Crystal record: Zn3Si (P63/mmc)

This crystal was derived from Cu3Si (P63/mmc) by replacing Cu by Zn.

We optimised the atoms and lattice with plane-wave r2SCAN in our DFT code, keeping the symmetry. For comparison we relaxed it with the hybrid HSE06 (our DFT code), PBEsol (our DFT code) and the machine-learned potential MACE-MPA-0.

Computing times, on virtual CPUs of a shared AMD EPYC server
Method | k-points | One run
r2SCAN (our DFT code) | 8×8×9 | 37 s on 1 CPU
r2SCAN (GPAW) | 8×8×9 | not given
PBEsol (our DFT code) | 8×8×9 | 22 s on 1 CPU
r2SCAN+SOC (our DFT code) | 8×8×9 | 65 s on 1 CPU
r2SCAN-L (VASP) | 8×8×9 | not given
HSE06 (our DFT code) | 7×7×7 | 83 s on 6 CPUs
HSE12s (our DFT code) | 7×7×7 | 52 s on 6 CPUs
MACE-MPA-0 | n/a | under 1 s on 1 CPU
One run is the wall time to compute the 8-atom cell from scratch, at fixed geometry with those k-points, plus any analysis of its bands, orbitals and charges, which differs between methods.

A machine-learned potential finds that this structure, once disturbed, distorts and gains at least 44 meV per atom. HSE06 tends to make a metal's bands too wide and its moments too large, so a GGA is often nearer to measurement. The density of states is a broadened average over interpolated bands, and can be 20% or more from the value at the Fermi level itself.

The crystal is hexagonal (P63/mmc). Its primitive cell in extended XYZ format, in Å:
8
Lattice="5.3218 0 0 -2.6609 4.6088 0 0 0 4.8819" pbc="T T T"
Si 0 3.073 1.22
Si 2.661 1.536 3.661
Zn 2.661 3.069 1.22
Zn 0 1.54 3.661
Zn -1.328 3.839 3.661
Zn 3.989 0.77 1.22
Zn 1.333 0.77 1.22
Zn 1.328 3.839 3.661

Formation energy (eV/atom): r2SCAN gives 0.281, HSE06 gives 0.263, PBEsol gives 0.205, MACE-MPA-0 gives 0.185
Volume per atom (Å³): r2SCAN gives 14.97, HSE06 gives 15.79, PBEsol gives 14.74, MACE-MPA-0 gives 15.48
Density of states at E_F (states/eV per atom): r2SCAN gives 0.35, HSE06 gives 0.32, PBEsol gives 0.36
Highest phonon at Γ (cm⁻¹): HSE06 gives 273, PBEsol gives 248, MACE-MPA-0 gives 223

It has no band gap in r2SCAN, and the states at the Fermi level are mainly Zn s and Zn p. It has none in HSE06 or HSE12s either.

At 0 K, PBEsol finds it unstable against strain. In r2SCAN it is unstable against its elements.